Relaxed structures: Ag2CdTiO4

In Ag2CdTiO4, one Ti atom in 4 was replaced by Ga, Zr or Ta. All runs used one cell of 32 atoms, in which the atoms and the lattice relaxed.

Ag2CdTiO4 (P-3m1), relaxed in PBEsol (Quantum ESPRESSO):
{"group": "P-3m1", "cell": {"a": 3.127, "c": 12.669}, "sites": [["Ag", "2d", "1/3", "2/3", 0.2583], ["Cd", "1a", 0, 0, 0], ["O", "2d", "1/3", "2/3", 0.1015], ["O", "2d", "1/3", "2/3", 0.4262], ["Ti", "1b", 0, 0, 0.5]]}

Ga substituting for Ti in Ag2CdTiO4 (P-3m1), 1 in 4, relaxed in PBEsol (Quantum ESPRESSO):
{"group": "P-3m1", "cell": {"a": 6.242, "c": 12.696}, "sites": [["Ag", "2d", "1/3", "2/3", 0.7432], ["Ag", "6i", 0.1664, 0.3327, 0.2585], ["Cd", "1a", 0, 0, 0], ["Cd", "3e", 0, 0.5, 0], ["Ga", "1b", 0, 0, 0.5], ["O", "2d", "1/3", "2/3", 0.576], ["O", "2d", "1/3", "2/3", 0.9], ["O", "6i", 0.1666, 0.3331, 0.1016], ["O", "6i", 0.1677, 0.3354, 0.4263], ["Ti", "3f", 0, 0.5, 0.5]]}

Zr substituting for Ti in Ag2CdTiO4 (P-3m1), 1 in 4, relaxed in PBEsol (Quantum ESPRESSO):
{"group": "P-3m1", "cell": {"a": 6.35, "c": 12.631}, "sites": [["Ag", "2d", "1/3", "2/3", 0.7424], ["Ag", "6i", 0.1668, 0.3336, 0.2564], ["Cd", "1a", 0, 0, 0], ["Cd", "3e", 0, 0.5, 0], ["O", "2d", "1/3", "2/3", 0.5741], ["O", "2d", "1/3", "2/3", 0.8997], ["O", "6i", 0.1666, 0.3332, 0.0994], ["O", "6i", 0.1718, 0.3435, 0.4254], ["Ti", "3f", 0, 0.5, 0.5], ["Zr", "1b", 0, 0, 0.5]]}

Ta substituting for Ti in Ag2CdTiO4 (P-3m1), 1 in 4, relaxed in PBEsol (Quantum ESPRESSO):
{"group": "P-3m1", "cell": {"a": 6.253, "c": 12.811}, "sites": [["Ag", "2d", "1/3", "2/3", 0.7423], ["Ag", "6i", 0.1676, 0.3351, 0.2548], ["Cd", "1a", 0, 0, 0], ["Cd", "3e", 0, 0.5, 0], ["O", "2d", "1/3", "2/3", 0.5748], ["O", "2d", "1/3", "2/3", 0.8977], ["O", "6i", 0.1649, 0.3298, 0.422], ["O", "6i", 0.1669, 0.3338, 0.0998], ["Ta", "1b", 0, 0, 0.5], ["Ti", "3f", 0, 0.5, 0.5]]}
